Crystal record: Hf4Te3Se (C2)

Hf4Te3Se was built from HfSe (I41md) by replacing 75% of the Se by Te in an ordered pattern.

Method
We optimised the atoms and lattice with plane-wave r2SCAN in our DFT code, keeping the symmetry. We then ran RPA@r2SCAN (VASP) on the result. For comparison we relaxed it with PBEsol (our DFT code) and the machine-learned potential PET-OMat-S.

Computing times, on virtual CPUs of a shared AMD EPYC server
Method | k-points | One run
r2SCAN (our DFT code) | 5×5×5 | 2 min on 1 CPU
PBEsol (our DFT code) | 5×5×5 | 68 s on 1 CPU
HSE06 (our DFT code) | 3×3×3 | 2.8 min on 1 CPU
N12-SX (VASP) | 3×3×3 | not given
RPA@r2SCAN (VASP) | n/a | not given
PET-OMat-S | n/a | under 1 s on 1 CPU
One run is the wall time to compute the 8-atom cell from scratch, at fixed geometry with those k-points, plus any analysis of its bands, orbitals and charges, which differs between methods. Semilocal runs correct the energies, forces and stresses of HSE06 (our DFT code) and N12-SX (VASP) for a coarse k-mesh, and a single run's time leaves them out. The RPA's time for a cell covers about twenty starts of its program, on the primitive cell and several k-meshes, which count as one run.

The RPA's numerical error is about 5 meV per atom in a crystal with a clear gap and 15 in one without, or at times three times that, so it doesn't resolve smaller differences.

Structure
data_Hf4Te3Se
_symmetry_space_group_name_H-M 'C2'
_symmetry_Int_Tables_number 5
_cell_length_a 5.283
_cell_length_b 12.916
_cell_length_c 5.279
_cell_angle_alpha 90
_cell_angle_beta 90.03
_cell_angle_gamma 90
loop_
_atom_site_label
_atom_site_fract_x
_atom_site_fract_y
_atom_site_fract_z
Te1 0.245 0.8337 0.2472
Te2 0 0.5845 0
Se1 0 0.0812 0.5
Hf1 0.2403 0.2453 0.2582
Hf2 0 0.0052 0
Hf3 0 0.5029 0.5

Properties
Property | r2SCAN | PBEsol | RPA@r2SCAN | PET-OMat-S
Formation energy (eV/atom) | −0.845 | −0.820 | −0.826 | −0.727
Volume per atom (Å³) | 22.51 | 21.84 | n/a | 22.65
Bulk modulus (GPa) | n/a | 119 | n/a | 114
Shear modulus (GPa) | n/a | 58 | n/a | 57
Debye temperature from elasticity (K) | n/a | 270 | n/a | 270

It has no band gap in r2SCAN. It has none in HSE06 or N12-SX either.

Stability
At 0 K, r2SCAN finds no imaginary vibration at the zone centre. Its r2SCAN energy of mixing from HfSe and HfTe in the I41md structure is +38 meV/atom. In RPA@r2SCAN (VASP), at the r2SCAN geometry, this crystal's energy of mixing from HfSe and HfTe in the I41md structure is 44.4 meV/atom. Between two structures, the frozen 4f shell of Hf can add up to 5 meV per atom for each 1% by which their volumes differ.